Relaxed structures: NiPt3

Biaxial strain was applied to NiPt3 in the (110) plane. Positive strain is tensile. The atoms and the rest of the lattice relaxed, so that the only stress is the imposed one.

NiPt3 (Pm-3m), spin-polarized, relaxed in SCAN (VASP):
{"group": "Pm-3m", "cell": {"a": 3.808}, "sites": [["Ni", "1a", 0, 0, 0], ["Pt", "3c", 0, 0.5, 0.5]]}

NiPt3 (Pm-3m), -1.2% biaxial strain in the (110) plane, spin-polarized, relaxed in PBE (Quantum ESPRESSO) (doubtful):
{"group": "Cmmm", "cell": {"a": 5.413, "b": 5.549, "c": 3.828}, "sites": [["Ni", "2a", 0, 0, 0], ["Pt", "2b", 0, 0.5, 0], ["Pt", "4f", 0.25, 0.25, 0.5]]}

NiPt3 (Pm-3m), -2.4% biaxial strain in the (110) plane, spin-polarized, relaxed in PBE (Quantum ESPRESSO) (doubtful):
{"group": "Cmmm", "cell": {"a": 5.347, "b": 5.645, "c": 3.781}, "sites": [["Ni", "2a", 0, 0, 0], ["Pt", "2b", 0, 0.5, 0], ["Pt", "4f", 0.25, 0.25, 0.5]]}

NiPt3 (Pm-3m), -3.6% biaxial strain in the (110) plane, spin-polarized, relaxed in PBE (Quantum ESPRESSO) (doubtful):
{"group": "Cmmm", "cell": {"a": 5.282, "b": 5.775, "c": 3.735}, "sites": [["Ni", "2a", 0, 0, 0], ["Pt", "2b", 0, 0.5, 0], ["Pt", "4f", 0.25, 0.25, 0.5]]}

NiPt3 (Pm-3m), -3.6% biaxial strain in the (110) plane, spin-polarized, relaxed in SCAN (VASP):
{"group": "Cmmm", "cell": {"a": 5.191, "b": 5.747, "c": 3.67}, "sites": [["Ni", "2a", 0, 0, 0], ["Pt", "2b", 0, 0.5, 0], ["Pt", "4f", 0.25, 0.25, 0.5]]}

NiPt3 (Pm-3m), -3.6% biaxial strain in the (110) plane, other dimensions held, spin-polarized, relaxed in PBE (Quantum ESPRESSO) (doubtful):
{"group": "Cmmm", "cell": {"a": 5.282, "b": 5.479, "c": 3.735}, "sites": [["Ni", "2a", 0, 0, 0], ["Pt", "2b", 0, 0.5, 0], ["Pt", "4f", 0.25, 0.25, 0.5]]}
